Relaxed structures: MoTe2

The amount of Sb in a sheet of MoTe2 was varied, by putting it in place of one Te atom in cells of 36, 21 and 12 atoms. In each cell the atoms and the in-plane lattice relaxed.

Sb substituting for Te in a sheet of MoTe2, 4.17% Sb, relaxed in PBEsol (GPAW):
36
Lattice="-10.4162 6.0138 0 0 -12.0276 0 0 0 16.6178" pbc="T T F"
Te 0 -10.023 6.453
Te -8.677 -7.011 6.495
Te -5.206 -7.018 6.514
Te -1.73 -7.015 6.495
Te -6.946 -4.015 6.495
Te -3.472 -4.009 6.503
Te 0 -4.006 6.514
Te -8.686 -1.002 6.495
Te -5.211 -1.004 6.514
Te -1.739 -0.998 6.495
Te -6.944 2.005 6.503
Te -3.47 1.999 6.495
Mo -1.697 -11.003 8.288
Mo 0 -8.063 8.288
Mo -3.453 -8.03 8.307
Mo -8.719 -4.989 8.288
Mo -5.214 -5.004 8.312
Mo -1.739 -5.02 8.312
Mo -6.964 -2.016 8.307
Mo -3.463 -2.003 8.312
Mo 0 -1.982 8.307
Mo -8.677 0.993 8.312
Mo -5.202 1.01 8.312
Mo -6.954 4.011 8.312
Te -3.439 -10.029 10.114
Te -8.692 -6.985 10.114
Te -5.2 -7.021 10.109
Te -1.715 -7.042 10.114
Te -6.977 -4.015 10.114
Te -3.472 -4.009 10.123
Te 0 -4 10.109
Te -8.701 -1.028 10.114
Te -5.216 -1.007 10.109
Te -1.724 -0.971 10.114
Te -6.944 2.005 10.123
Sb 0 -10.023 10.237

Sb substituting for Te in a sheet of MoTe2, 7.14% Sb, spin-polarized, relaxed in PBEsol (GPAW):
21
Lattice="-1.7318 8.9989 0 -6.9273 -5.9992 0 0 0 16.6178" pbc="T T F"
Te -6.927 -3.999 6.445
Te -5.198 -1.002 6.493
Te -1.734 -0.995 6.504
Te -6.928 2.003 6.493
Te -3.461 1.999 6.493
Te -5.199 4.995 6.504
Te -1.727 4.999 6.504
Mo -6.921 -2.049 8.291
Mo -3.474 -1.998 8.31
Mo -5.195 1 8.308
Mo -1.692 1.03 8.291
Mo -6.973 4.019 8.291
Mo -3.46 3.99 8.31
Mo -1.725 7.007 8.31
Te -5.215 -1.017 10.12
Te -1.722 -0.976 10.111
Te -6.933 2.025 10.12
Te -3.439 1.991 10.12
Te -5.221 4.996 10.111
Te -1.716 4.979 10.111
Sb -6.927 -3.999 10.249

Sb substituting for Te in a sheet of MoTe2, 12.5% Sb, spin-polarized, relaxed in PBEsol (GPAW):
12
Lattice="6.9059 0 0 -3.453 5.9807 0 0 0 16.6178" pbc="T T F"
Te 0 1.994 6.436
Te 3.453 1.989 6.497
Te -1.723 4.986 6.497
Te 1.723 4.986 6.497
Mo 1.68 1.023 8.292
Mo 5.226 1.023 8.292
Mo 0 3.934 8.292
Mo 3.453 3.987 8.308
Te 3.453 1.992 10.111
Te -1.725 4.985 10.111
Te 1.725 4.985 10.111
Sb 0 1.994 10.263
